Relaxed structures: Mg4RhPd2Ag

Biaxial strain was applied to Mg4RhPd2Ag in the (0001) plane. Positive strain is tensile. Indices refer to the conventional cell of the ordered crystal (R-3m). On the cubic axes of the simpler crystal in which Rh and Ag aren't told apart, (0001) is of the type {111}. The atoms and the rest of the lattice relaxed, so that the only stress is the imposed one.

Mg4RhPd2Ag (R-3m), +1% biaxial strain in the (0001) plane, relaxed in r2SCAN (VASP):
{"group": "R-3m", "cell": {"a": 4.524, "c": 21.823}, "sites": [["Ag", "3b", 0, 0, 0.5], ["Mg", "6c", 0, 0, 0.1209], ["Mg", "6c", 0, 0, 0.371], ["Pd", "6c", 0, 0, 0.2484], ["Rh", "3a", 0, 0, 0]]}

Mg4RhPd2Ag (R-3m), +1% biaxial strain in the (0001) plane, relaxed in PBEsol (VASP):
{"group": "R-3m", "cell": {"a": 4.51, "c": 21.764}, "sites": [["Ag", "3b", 0, 0, 0.5], ["Mg", "6c", 0, 0, 0.1212], ["Mg", "6c", 0, 0, 0.3713], ["Pd", "6c", 0, 0, 0.2486], ["Rh", "3a", 0, 0, 0]]}

Mg4RhPd2Ag (R-3m), +2% biaxial strain in the (0001) plane, relaxed in r2SCAN (VASP):
{"group": "R-3m", "cell": {"a": 4.569, "c": 21.711}, "sites": [["Ag", "3b", 0, 0, 0.5], ["Mg", "6c", 0, 0, 0.1209], ["Mg", "6c", 0, 0, 0.3709], ["Pd", "6c", 0, 0, 0.2482], ["Rh", "3a", 0, 0, 0]]}

Mg4RhPd2Ag (R-3m), +2% biaxial strain in the (0001) plane, relaxed in PBEsol (VASP):
{"group": "R-3m", "cell": {"a": 4.555, "c": 21.657}, "sites": [["Ag", "3b", 0, 0, 0.5], ["Mg", "6c", 0, 0, 0.1212], ["Mg", "6c", 0, 0, 0.3713], ["Pd", "6c", 0, 0, 0.2484], ["Rh", "3a", 0, 0, 0]]}

Mg4RhPd2Ag (R-3m), +3% biaxial strain in the (0001) plane, relaxed in r2SCAN (VASP):
{"group": "R-3m", "cell": {"a": 4.614, "c": 21.607}, "sites": [["Ag", "3b", 0, 0, 0.5], ["Mg", "6c", 0, 0, 0.1209], ["Mg", "6c", 0, 0, 0.3708], ["Pd", "6c", 0, 0, 0.248], ["Rh", "3a", 0, 0, 0]]}

Mg4RhPd2Ag (R-3m), +3% biaxial strain in the (0001) plane, relaxed in PBEsol (VASP):
{"group": "R-3m", "cell": {"a": 4.599, "c": 21.557}, "sites": [["Ag", "3b", 0, 0, 0.5], ["Mg", "6c", 0, 0, 0.1213], ["Mg", "6c", 0, 0, 0.3712], ["Pd", "6c", 0, 0, 0.2483], ["Rh", "3a", 0, 0, 0]]}

Mg4RhPd2Ag (R-3m), +3% biaxial strain in the (0001) plane, other dimensions held, relaxed in r2SCAN (VASP):
{"group": "R-3m", "cell": {"a": 4.614, "c": 21.951}, "sites": [["Ag", "3b", 0, 0, 0.5], ["Mg", "6c", 0, 0, 0.1206], ["Mg", "6c", 0, 0, 0.3707], ["Pd", "6c", 0, 0, 0.2482], ["Rh", "3a", 0, 0, 0]]}

Mg4RhPd2Ag (R-3m), +3% biaxial strain in the (0001) plane, other dimensions held, relaxed in PBEsol (VASP):
{"group": "R-3m", "cell": {"a": 4.599, "c": 21.885}, "sites": [["Ag", "3b", 0, 0, 0.5], ["Mg", "6c", 0, 0, 0.121], ["Mg", "6c", 0, 0, 0.371], ["Pd", "6c", 0, 0, 0.2484], ["Rh", "3a", 0, 0, 0]]}
